Relaxed structures: K2TaNbO6

In K2TaNbO6, every K atom was replaced by Li, Na, Rb or Cs. Each began in the structure of K2TaNbO6, and the atoms and the lattice relaxed within its symmetry.

Li2TaNbO6 (P4/mmm), unstable to distortion according to a learned potential, relaxed in LDA:
{"group": "P4/mmm", "cell": {"a": 3.901, "c": 7.801}, "sites": [["Li", "2h", 0.5, 0.5, 0.2437], ["Nb", "1a", 0, 0, 0], ["O", "2e", 0, 0.5, 0.5], ["O", "2f", 0, 0.5, 0], ["O", "2g", 0, 0, 0.2494], ["Ta", "1b", 0, 0, 0.5]]}

Na2TaNbO6 (P4/mmm), unstable to distortion according to a learned potential, relaxed in LDA:
{"group": "P4/mmm", "cell": {"a": 3.915, "c": 7.83}, "sites": [["Na", "2h", 0.5, 0.5, 0.2481], ["Nb", "1a", 0, 0, 0], ["O", "2e", 0, 0.5, 0.5], ["O", "2f", 0, 0.5, 0], ["O", "2g", 0, 0, 0.2498], ["Ta", "1b", 0, 0, 0.5]]}

Cs2TaNbO6 (P4/mmm), unstable to distortion according to a learned potential, relaxed in LDA:
{"group": "P4/mmm", "cell": {"a": 4.064, "c": 8.128}, "sites": [["Cs", "2h", 0.5, 0.5, 0.2492], ["Nb", "1a", 0, 0, 0], ["O", "2e", 0, 0.5, 0.5], ["O", "2f", 0, 0.5, 0], ["O", "2g", 0, 0, 0.2503], ["Ta", "1b", 0, 0, 0.5]]}

Rb2TaNbO6 (P4/mmm), held on the lattice of K2TaNbO6, relaxed in LDA:
{"group": "P4/mmm", "cell": {"a": 3.953, "c": 7.906}, "sites": [["Nb", "1a", 0, 0, 0], ["O", "2e", 0, 0.5, 0.5], ["O", "2f", 0, 0.5, 0], ["O", "2g", 0, 0, 0.25], ["Rb", "2h", 0.5, 0.5, 0.2491], ["Ta", "1b", 0, 0, 0.5]]}
